Relaxed structures: Ca2IrNi4Sb3

In Ca2IrNi4Sb3, one Sb atom in 9 (4-fold site) was replaced by Ge or As. All runs used one cell of 30 atoms, in which the atoms and the lattice relaxed.

Ca2IrNi4Sb3 (C222), relaxed in GAM (VASP) (doubtful: it relaxed to a cell whose proportions differ from the given one's by over 8%):
{"group": "C222", "cell": {"a": 5.814, "b": 5.819, "c": 11.134}, "sites": [["Ca", "4k", 0.25, 0.25, 0.2658], ["Ir", "2c", 0, 0.5, 0.5], ["Ni", "2a", 0, 0, 0], ["Ni", "2b", 0, 0.5, 0], ["Ni", "4k", 0.25, 0.25, 0.6444], ["Sb", "2d", 0, 0, 0.5], ["Sb", "4k", 0.25, 0.25, 0.8677]]}

Ge substituting for Sb (4-fold site) in Ca2IrNi4Sb3 (C222), 1 in 9, relaxed in r2SCAN (our DFT code):
{"group": "C222", "cell": {"a": 5.927, "b": 17.741, "c": 10.378}, "sites": [["Ca", "4k", 0.25, 0.25, 0.7465], ["Ca", "8l", 0.246, 0.0826, 0.2577], ["Ge", "2d", 0, 0, 0.5], ["Ir", "2c", 0, 0.5, 0.5], ["Ir", "4h", 0, 0.1642, 0.5], ["Ni", "2a", 0, 0, 0], ["Ni", "2b", 0, 0.5, 0], ["Ni", "4g", 0, 0.1657, 0], ["Ni", "4g", 0, 0.3343, 0], ["Ni", "4k", 0.25, 0.25, 0.3714], ["Ni", "8l", 0.2424, 0.0797, 0.625], ["Sb", "4h", 0, 0.3341, 0.5], ["Sb", "4k", 0.25, 0.25, 0.1319], ["Sb", "8l", 0.2497, 0.4172, 0.8658]]}

Ge substituting for Sb (4-fold site) in Ca2IrNi4Sb3 (C222), 1 in 9, relaxed in PBEsol (our DFT code):
{"group": "C222", "cell": {"a": 5.874, "b": 17.562, "c": 10.365}, "sites": [["Ca", "4k", 0.25, 0.25, 0.7464], ["Ca", "8l", 0.2463, 0.0828, 0.2578], ["Ge", "2d", 0, 0, 0.5], ["Ir", "2c", 0, 0.5, 0.5], ["Ir", "4h", 0, 0.1642, 0.5], ["Ni", "2a", 0, 0, 0], ["Ni", "2b", 0, 0.5, 0], ["Ni", "4g", 0, 0.1656, 0], ["Ni", "4g", 0, 0.3344, 0], ["Ni", "4k", 0.25, 0.25, 0.3694], ["Ni", "8l", 0.2425, 0.0797, 0.627], ["Sb", "4h", 0, 0.3339, 0.5], ["Sb", "4k", 0.25, 0.25, 0.1319], ["Sb", "8l", 0.2496, 0.4172, 0.8655]]}

Ge substituting for Sb (4-fold site) in Ca2IrNi4Sb3 (C222), 1 in 9, relaxed in GAM (VASP) (doubtful: it relaxed to a cell whose proportions differ from the given one's by over 8%):
{"group": "C222", "cell": {"a": 5.77, "b": 17.301, "c": 11.18}, "sites": [["Ca", "4k", 0.25, 0.25, 0.7311], ["Ca", "8l", 0.248, 0.0827, 0.2694], ["Ge", "2d", 0, 0, 0.5], ["Ir", "2c", 0, 0.5, 0.5], ["Ir", "4h", 0, 0.1586, 0.5], ["Ni", "2a", 0, 0, 0], ["Ni", "2b", 0, 0.5, 0], ["Ni", "4g", 0, 0.1675, 0], ["Ni", "4g", 0, 0.3323, 0], ["Ni", "4k", 0.25, 0.25, 0.3599], ["Ni", "8l", 0.2468, 0.0795, 0.6439], ["Sb", "4h", 0, 0.3342, 0.5], ["Sb", "4k", 0.25, 0.25, 0.1358], ["Sb", "8l", 0.2495, 0.4164, 0.8671]]}

As substituting for Sb (4-fold site) in Ca2IrNi4Sb3 (C222), 1 in 9, relaxed in r2SCAN (our DFT code):
{"group": "C222", "cell": {"a": 5.935, "b": 17.949, "c": 10.264}, "sites": [["As", "2d", 0, 0, 0.5], ["Ca", "4k", 0.25, 0.25, 0.7514], ["Ca", "8l", 0.2464, 0.0835, 0.2595], ["Ir", "2c", 0, 0.5, 0.5], ["Ir", "4h", 0, 0.1721, 0.5], ["Ni", "2a", 0, 0, 0], ["Ni", "2b", 0, 0.5, 0], ["Ni", "4g", 0, 0.161, 0], ["Ni", "4g", 0, 0.3389, 0], ["Ni", "4k", 0.25, 0.25, 0.3639], ["Ni", "8l", 0.2356, 0.0804, 0.6174], ["Sb", "4h", 0, 0.3323, 0.5], ["Sb", "4k", 0.25, 0.25, 0.1232], ["Sb", "8l", 0.25, 0.4186, 0.8622]]}

As substituting for Sb (4-fold site) in Ca2IrNi4Sb3 (C222), 1 in 9, relaxed in PBEsol (our DFT code):
{"group": "C222", "cell": {"a": 5.879, "b": 17.791, "c": 10.248}, "sites": [["As", "2d", 0, 0, 0.5], ["Ca", "4k", 0.25, 0.25, 0.7522], ["Ca", "8l", 0.2466, 0.084, 0.2599], ["Ir", "2c", 0, 0.5, 0.5], ["Ir", "4h", 0, 0.1724, 0.5], ["Ni", "2a", 0, 0, 0], ["Ni", "2b", 0, 0.5, 0], ["Ni", "4g", 0, 0.1597, 0], ["Ni", "4g", 0, 0.3402, 0], ["Ni", "4k", 0.25, 0.25, 0.3604], ["Ni", "8l", 0.2359, 0.0806, 0.6187], ["Sb", "4h", 0, 0.3316, 0.5], ["Sb", "4k", 0.25, 0.25, 0.1212], ["Sb", "8l", 0.2498, 0.4191, 0.861]]}

As substituting for Sb (4-fold site) in Ca2IrNi4Sb3 (C222), 1 in 9, relaxed in GAM (VASP) (doubtful: the cells may differ in a second way, such as a distortion that only some of them made, so their differences needn't come from the stated change):
{"group": "C222", "cell": {"a": 5.881, "b": 18.198, "c": 10.517}, "sites": [["As", "2d", 0, 0, 0.5], ["Ca", "4k", 0.25, 0.25, 0.7552], ["Ca", "8l", 0.2477, 0.0864, 0.2692], ["Ir", "2c", 0, 0.5, 0.5], ["Ir", "4h", 0, 0.1785, 0.5], ["Ni", "2a", 0, 0, 0], ["Ni", "2b", 0, 0.5, 0], ["Ni", "4g", 0, 0.1523, 0], ["Ni", "4g", 0, 0.3476, 0], ["Ni", "4k", 0.25, 0.25, 0.3401], ["Ni", "8l", 0.2362, 0.082, 0.6186], ["Sb", "4h", 0, 0.3266, 0.5], ["Sb", "4k", 0.25, 0.25, 0.1047], ["Sb", "8l", 0.2497, 0.4219, 0.8563]]}
